Relaxed structures: MoSe2

A uniaxial stress strained MoSe2 along [0001]. Positive strain is tensile. The atoms and the rest of the lattice relaxed, so that the only stress is the imposed one.

MoSe2 (R3m), relaxed in HSE06+D3 (VASP):
{"group": "R3m", "cell": {"a": 3.265, "c": 19.634}, "sites": [["Mo", "3a", 0, 0, 0], ["Se", "3a", 0, 0, 0.5825], ["Se", "3a", 0, 0, 0.7508]]}

MoSe2 (R3m), -2% uniaxial strain along [0001], relaxed in HSE06+D3 (VASP):
{"group": "R3m", "cell": {"a": 3.269, "c": 19.232}, "sites": [["Mo", "3a", 0, 0, 0], ["Se", "3a", 0, 0, 0.2477], ["Se", "3a", 0, 0, 0.419]]}

MoSe2 (R3m), -2% uniaxial strain along [0001], relaxed in rev-vdW-DF2 (VASP):
{"group": "R3m", "cell": {"a": 3.312, "c": 19.069}, "sites": [["Mo", "3a", 0, 0, 0], ["Se", "3a", 0, 0, 0.5791], ["Se", "3a", 0, 0, 0.7542]]}

MoSe2 (R3m), -2% uniaxial strain along [0001], relaxed in r2SCAN+D3(BJ) (VASP):
{"group": "R3m", "cell": {"a": 3.31, "c": 19.064}, "sites": [["Mo", "3a", 0, 0, 0], ["Se", "3a", 0, 0, 0.2468], ["Se", "3a", 0, 0, 0.4199]]}

MoSe2 (R3m), -1% uniaxial strain along [0001], relaxed in HSE06+D3 (VASP):
{"group": "R3m", "cell": {"a": 3.267, "c": 19.428}, "sites": [["Mo", "3a", 0, 0, 0], ["Se", "3a", 0, 0, 0.2484], ["Se", "3a", 0, 0, 0.4183]]}

MoSe2 (R3m), -1% uniaxial strain along [0001], relaxed in rev-vdW-DF2 (VASP):
{"group": "R3m", "cell": {"a": 3.309, "c": 19.264}, "sites": [["Mo", "3a", 0, 0, 0], ["Se", "3a", 0, 0, 0.2465], ["Se", "3a", 0, 0, 0.4202]]}

MoSe2 (R3m), -1% uniaxial strain along [0001], relaxed in r2SCAN+D3(BJ) (VASP):
{"group": "R3m", "cell": {"a": 3.308, "c": 19.258}, "sites": [["Mo", "3a", 0, 0, 0], ["Se", "3a", 0, 0, 0.5808], ["Se", "3a", 0, 0, 0.7525]]}

MoSe2 (R3m), +1% uniaxial strain along [0001], relaxed in HSE06+D3 (VASP):
{"group": "R3m", "cell": {"a": 3.264, "c": 19.82}, "sites": [["Mo", "3a", 0, 0, 0], ["Se", "3a", 0, 0, 0.5833], ["Se", "3a", 0, 0, 0.75]]}

MoSe2 (R3m), +1% uniaxial strain along [0001], relaxed in rev-vdW-DF2 (VASP):
{"group": "R3m", "cell": {"a": 3.305, "c": 19.653}, "sites": [["Mo", "3a", 0, 0, 0], ["Se", "3a", 0, 0, 0.248], ["Se", "3a", 0, 0, 0.4187]]}

MoSe2 (R3m), +1% uniaxial strain along [0001], relaxed in r2SCAN+D3(BJ) (VASP):
{"group": "R3m", "cell": {"a": 3.303, "c": 19.647}, "sites": [["Mo", "3a", 0, 0, 0], ["Se", "3a", 0, 0, 0.249], ["Se", "3a", 0, 0, 0.4177]]}

MoSe2 (R3m), +2% uniaxial strain along [0001], relaxed in HSE06+D3 (VASP):
{"group": "R3m", "cell": {"a": 3.263, "c": 20.017}, "sites": [["Mo", "3a", 0, 0, 0], ["Se", "3a", 0, 0, 0.2507], ["Se", "3a", 0, 0, 0.416]]}

MoSe2 (R3m), +2% uniaxial strain along [0001], relaxed in rev-vdW-DF2 (VASP):
{"group": "R3m", "cell": {"a": 3.303, "c": 19.847}, "sites": [["Mo", "3a", 0, 0, 0], ["Se", "3a", 0, 0, 0.5821], ["Se", "3a", 0, 0, 0.7512]]}

MoSe2 (R3m), +2% uniaxial strain along [0001], relaxed in r2SCAN+D3(BJ) (VASP):
{"group": "R3m", "cell": {"a": 3.302, "c": 19.842}, "sites": [["Mo", "3a", 0, 0, 0], ["Se", "3a", 0, 0, 0.583], ["Se", "3a", 0, 0, 0.7503]]}

MoSe2 (R3m), +2% uniaxial strain along [0001], other dimensions held, relaxed in HSE06+D3 (VASP):
{"group": "R3m", "cell": {"a": 3.265, "c": 20.017}, "sites": [["Mo", "3a", 0, 0, 0], ["Se", "3a", 0, 0, 0.5841], ["Se", "3a", 0, 0, 0.7492]]}

MoSe2 (R3m), +2% uniaxial strain along [0001], other dimensions held, relaxed in rev-vdW-DF2 (VASP):
{"group": "R3m", "cell": {"a": 3.307, "c": 19.847}, "sites": [["Mo", "3a", 0, 0, 0], ["Se", "3a", 0, 0, 0.2488], ["Se", "3a", 0, 0, 0.4179]]}

MoSe2 (R3m), +2% uniaxial strain along [0001], other dimensions held, relaxed in r2SCAN+D3(BJ) (VASP):
{"group": "R3m", "cell": {"a": 3.305, "c": 19.842}, "sites": [["Mo", "3a", 0, 0, 0], ["Se", "3a", 0, 0, 0.5831], ["Se", "3a", 0, 0, 0.7502]]}
